GdC2 (C2/c)

This crystal was built from EuC2 (C2/c) by replacing Eu by Gd.

Method
Structure relaxed by PBEsol in our DFT code. Relaxed separately: the hybrid HSE06 (our DFT code) and the machine-learned potential PET-OMat-S.

Computing times, on virtual CPUs of a shared AMD EPYC server
Method | k-points | One run
PBEsol (our DFT code) | 11×11×6 | 2.1 min on 1 CPU
r2SCAN+SOC (VASP) | 11×11×6 | not given
rMS-RPBEl (VASP) | 11×11×6 | not given
r2SCAN (our DFT code) | 11×11×6 | 2 min on 1 CPU
HSE06 (our DFT code) | 10×10×6 | 2.1 min on 12 CPUs
HSE12s (our DFT code) | 10×10×6 | 3 min on 12 CPUs
PET-OMat-S | n/a | under 1 s on 1 CPU
One run is the wall time to compute the 6-atom cell from scratch, at fixed geometry with those k-points, plus any analysis of its bands, orbitals and charges, which differs between methods.

The formation energy's elemental references include diamond-cubic C. PBEsol: Without U the 4f levels lie too near the Fermi level. HSE06: An open 4f shell can settle in one of several states, which need not be the lowest. HSE06 tends to make a metal's bands too wide and its moments too large, so a GGA is often nearer to measurement. The density of states is a broadened average over interpolated bands, and can be 20% or more from the value at the Fermi level itself. Bulk GdC2 was computed with parallel spins. At its relaxed geometry under PBEsol, the lower of two antiparallel starts ends within 15 meV per magnetic atom, so the true order is left open.

Structure
data_GdC2
_symmetry_space_group_name_H-M 'C2/c'
_symmetry_Int_Tables_number 15
_cell_length_a 6.306
_cell_length_b 4.114
_cell_length_c 6.721
_cell_angle_alpha 90
_cell_angle_beta 104.89
_cell_angle_gamma 90
loop_
_atom_site_label
_atom_site_fract_x
_atom_site_fract_y
_atom_site_fract_z
C1 0.2983 0.1278 0.0537
Gd1 0 0.1848 0.25

Stability
At 0 K, PBEsol finds no imaginary vibration at the zone centre.

Properties
Property | PBEsol | HSE06 | PET-OMat-S
Formation energy (eV/atom) | −0.208 | −0.218 | −0.275
Spin moment per atom (μB) | 2.29 | 2.34 | n/a
Volume per atom (Å³) | 14.04 | 14.63 | 14.75
Bulk modulus (GPa) | 100 | n/a | 88
Density of states at E_F (states/eV per atom) | 0.32 | 0.22 | n/a
Shear modulus (GPa) | 47 | n/a | 44

It has no band gap in PBEsol, and the states at the Fermi level are mainly C p, Gd d and Gd f. It has none in HSE06 or HSE12s either.

Experiment
A sample of this composition has been made, with a cell that fits I4/mmm (quoted by Gebelt, 1964).